Relaxed structures: Sn3Se2I2

In Sn3Se2I2, a fraction x of the Se atoms was replaced by Te. Every composition used one cell of 7 atoms with 2 of these sites, and the atoms and the lattice relaxed.

Sn3Se2I2 (C2/m), relaxed in HSE06 (our DFT code):
{"group": "C2/m", "cell": {"a": 14.073, "b": 4.35, "c": 8.531, "beta": 99.79}, "sites": [["I", "4i", 0.1191, 0, 0.3478], ["Se", "4i", 0.1343, 0.5, 0.925], ["Sn", "2a", 0, 0, 0], ["Sn", "4i", 0.2436, 0, 0.7895]]}

Sn3Se2I2 (C2/m), relaxed in PBEsol (our DFT code):
{"group": "C2/m", "cell": {"a": 13.962, "b": 4.274, "c": 7.931, "beta": 98.95}, "sites": [["I", "4i", 0.1157, 0, 0.3709], ["Se", "4i", 0.1303, 0.5, 0.9071], ["Sn", "2a", 0, 0, 0], ["Sn", "4i", 0.2456, 0, 0.7806]]}

Sn3Se2I2 (C2/m), relaxed in r2SCAN (our DFT code):
{"group": "C2/m", "cell": {"a": 14.04, "b": 4.345, "c": 8.403, "beta": 99.36}, "sites": [["I", "4i", 0.116, 0, 0.3541], ["Se", "4i", 0.1339, 0.5, 0.9215], ["Sn", "2a", 0, 0, 0], ["Sn", "4i", 0.2445, 0, 0.7868]]}

Sn3Se2I2 (C2/m), relaxed in OFR2 (VASP):
{"group": "C2/m", "cell": {"a": 13.956, "b": 4.275, "c": 7.991, "beta": 98.82}, "sites": [["I", "4i", 0.1141, 0, 0.368], ["Se", "4i", 0.1316, 0.5, 0.9101], ["Sn", "2a", 0, 0, 0], ["Sn", "4i", 0.2462, 0, 0.7809]]}

Sn3Se2I2 (C2/m), relaxed in LDA (CP2K) (doubtful: it relaxed to a cell whose proportions differ from the given one's by over 8%):
{"group": "C2/m", "cell": {"a": 13.863, "b": 4.232, "c": 7.782, "beta": 98.32}, "sites": [["I", "4i", 0.1129, 0, 0.3758], ["Se", "4i", 0.1304, 0.5, 0.9042], ["Sn", "2a", 0, 0, 0], ["Sn", "4i", 0.2486, 0, 0.7799]]}

Sn3TeSeI2 (Cm), relaxed in PBEsol (our DFT code):
{"group": "Cm", "cell": {"a": 14.39, "b": 4.366, "c": 7.796, "beta": 98.85}, "sites": [["I", "2a", 0.1221, 0, 0.3759], ["I", "2a", 0.3882, 0.5, 0.6293], ["Se", "2a", 0.366, 0, 0.1017], ["Sn", "2a", 0.2539, 0.5, 0.2206], ["Sn", "2a", 0.2548, 0, 0.7771], ["Sn", "2a", 0.4943, 0.5, 0.0127], ["Te", "2a", 0.1208, 0.5, 0.8826]]}

Sn3TeSeI2 (Cm), relaxed in r2SCAN (our DFT code):
{"group": "Cm", "cell": {"a": 14.605, "b": 4.438, "c": 8.11, "beta": 98.68}, "sites": [["I", "2a", 0.1205, 0, 0.3655], ["I", "2a", 0.3877, 0.5, 0.6419], ["Se", "2a", 0.3614, 0, 0.0908], ["Sn", "2a", 0.2538, 0.5, 0.214], ["Sn", "2a", 0.2565, 0, 0.781], ["Sn", "2a", 0.4976, 0.5, 0.0136], ["Te", "2a", 0.1226, 0.5, 0.8933]]}

Sn3TeSeI2 (Cm), relaxed in OFR2 (VASP):
{"group": "Cm", "cell": {"a": 14.421, "b": 4.37, "c": 7.838, "beta": 98.62}, "sites": [["I", "2a", 0.1205, 0, 0.3736], ["I", "2a", 0.3891, 0.5, 0.6315], ["Se", "2a", 0.3647, 0, 0.0993], ["Sn", "2a", 0.2533, 0.5, 0.2203], ["Sn", "2a", 0.2555, 0, 0.7777], ["Sn", "2a", 0.4948, 0.5, 0.0119], ["Te", "2a", 0.1221, 0.5, 0.8856]]}

Sn3TeSeI2 (Cm), relaxed in LDA (CP2K):
{"group": "Cm", "cell": {"a": 14.284, "b": 4.329, "c": 7.656, "beta": 98.11}, "sites": [["I", "2a", 0.1188, 0, 0.3804], ["I", "2a", 0.3909, 0.5, 0.6245], ["Se", "2a", 0.3653, 0, 0.1039], ["Sn", "2a", 0.2507, 0.5, 0.2213], ["Sn", "2a", 0.2583, 0, 0.777], ["Sn", "2a", 0.4947, 0.5, 0.0135], ["Te", "2a", 0.1212, 0.5, 0.8794]]}

Sn3Te2I2 (C2/m), relaxed in HSE06 (our DFT code):
{"group": "C2/m", "cell": {"a": 14.922, "b": 4.532, "c": 8.208, "beta": 100.2}, "sites": [["I", "4i", 0.1213, 0, 0.3561], ["Sn", "2a", 0, 0, 0], ["Sn", "4i", 0.2483, 0.5, 0.2197], ["Te", "4i", 0.1278, 0.5, 0.8921]]}

Sn3Te2I2 (C2/m), relaxed in PBEsol (our DFT code):
{"group": "C2/m", "cell": {"a": 14.704, "b": 4.457, "c": 7.776, "beta": 99.45}, "sites": [["I", "4i", 0.1178, 0, 0.3732], ["Sn", "2a", 0, 0, 0], ["Sn", "4i", 0.2462, 0.5, 0.2254], ["Te", "4i", 0.1252, 0.5, 0.876]]}

Sn3Te2I2 (C2/m), relaxed in r2SCAN (our DFT code):
{"group": "C2/m", "cell": {"a": 14.937, "b": 4.528, "c": 8.031, "beta": 99.12}, "sites": [["I", "4i", 0.1168, 0, 0.3641], ["Sn", "2a", 0, 0, 0], ["Sn", "4i", 0.2454, 0.5, 0.2215], ["Te", "4i", 0.1278, 0.5, 0.8854]]}

Sn3Te2I2 (C2/m), relaxed in OFR2 (VASP):
{"group": "C2/m", "cell": {"a": 14.711, "b": 4.456, "c": 7.775, "beta": 98.94}, "sites": [["I", "4i", 0.1154, 0, 0.3727], ["Sn", "2a", 0, 0, 0], ["Sn", "4i", 0.2448, 0.5, 0.2257], ["Te", "4i", 0.1265, 0.5, 0.8778]]}

Sn3Te2I2 (C2/m), relaxed in LDA (CP2K):
{"group": "C2/m", "cell": {"a": 14.595, "b": 4.424, "c": 7.633, "beta": 98.55}, "sites": [["I", "4i", 0.1143, 0, 0.3778], ["Sn", "2a", 0, 0, 0], ["Sn", "4i", 0.2422, 0.5, 0.2258], ["Te", "4i", 0.1262, 0.5, 0.8732]]}
